Tetragonal Ge5S3Te2 from first principles

Ge5S3Te2 was built from Pb5S3Te2 (I4/mmm; itself made from Pb5SeTe4 by substitution) by replacing Pb by Ge.

We optimised the atoms and lattice with plane-wave LDA in VASP, keeping the symmetry. For comparison we relaxed it with the machine-learned potential SevenNet-0 and r2SCAN (VASP).

Computing times, on virtual CPUs of a shared server
Method | k-points | One run
LDA (VASP) | 6×6×6 | 2.5 min on 1 CPU
r2SCAN (VASP) | 6×6×6 | 4.5 min on 1 CPU
SevenNet-0 | n/a | under 1 s on 1 CPU
One run is the wall time to compute the 10-atom cell from scratch, at fixed geometry with those k-points, plus any analysis of its bands, orbitals and charges, which differs between methods.

A machine-learned potential finds that this structure, once disturbed, distorts and gains at least 57 meV per atom. The formation energy's elemental references include the S8 molecule.

The crystal is tetragonal (I4/mmm). Its primitive cell in JSON:
{"lattice_angstrom": [[-2.7878, 0.0, -2.7878], [2.7878, 0.0, -2.7878], [-2.7878, -13.8351, 0.0]], "species": ["S", "S", "S", "Te", "Te", "Ge", "Ge", "Ge", "Ge", "Ge"], "fractional": [[0.5, 0.5, 0.0], [0.9044, 0.0956, 0.1912], [0.0956, 0.9044, 0.8088], [0.3007, 0.6993, 0.3986], [0.6993, 0.3007, 0.6014], [0.1883, 0.8117, 0.6235], [0.4057, 0.5943, 0.1886], [0.8117, 0.1883, 0.3765], [0.5943, 0.4057, 0.8114], [0.0, 0.0, 0.0]]}

Method | Formation energy (eV/atom) | Volume per atom (Å³)
LDA | −0.169 | 21.50
SevenNet-0 | −0.089 | 23.37
r2SCAN | n/a | 22.75

It has no band gap in LDA.

At 0 K, SevenNet-0 finds it unstable, with imaginary vibration at the zone centre (down to 203i cm⁻¹).